Crystal record: GeTl2S4 (C2/m)

GeTl2S4 was built from GeIn2S4 (C2/m) by replacing In by Tl.

Method
We optimised the atoms and lattice with plane-wave r2SCAN in VASP, keeping the symmetry. For comparison we relaxed it with PBEsol (VASP) and the machine-learned potential PET-MAD-S 1.6.

Computing times, on virtual CPUs of a shared AMD EPYC server
Method | k-points | One run
r2SCAN (VASP) | 10×6×10 | 3.4 min on 8 CPUs
PBEsol (VASP) | 10×6×10 | 3.4 min on 4 CPUs
MS2 (VASP) | 10×6×10 | 5.4 min on 4 CPUs
mTASK (VASP) | 10×6×10 | 4.7 min on 6 CPUs
PET-MAD-S 1.6 | n/a | under 1 s on 1 CPU
One run is the wall time to compute the 7-atom cell from scratch, at fixed geometry with those k-points, plus any analysis of its bands, orbitals and charges, which differs between methods.

A machine-learned potential finds that this structure, once disturbed, distorts and gains at least 6 meV per atom. The formation energy's elemental references include the S8 molecule. The density of states is a broadened average over interpolated bands, and can be 20% or more from the value at the Fermi level itself.

Structure
The crystal is monoclinic, C2/m (No. 12), with a = 13.367 Å, b = 4.004 Å, c = 6.670 Å, β = 112.7°. Its sites are S 4i (0.1190, 0, 0.422), 4i (0.3713, 0, 0.018); Ge 2a (0, 0, 0); Tl 4i (0.2876, 0, 0.301).

Properties
Formation energy (eV/atom): r2SCAN gives −0.130, PBEsol gives −0.118, PET-MAD-S 1.6 gives −0.162
Volume per atom (Å³): r2SCAN gives 23.53, PBEsol gives 22.39, PET-MAD-S 1.6 gives 23.50
Bulk modulus (GPa): PET-MAD-S 1.6 gives 37
Density of states at E_F (states/eV per atom): r2SCAN gives 0.15, PBEsol gives 0.32

It has no band gap in r2SCAN.

Stability
At 0 K, PET-MAD-S 1.6 finds it unstable, with imaginary vibration at the zone centre (down to 38i cm⁻¹).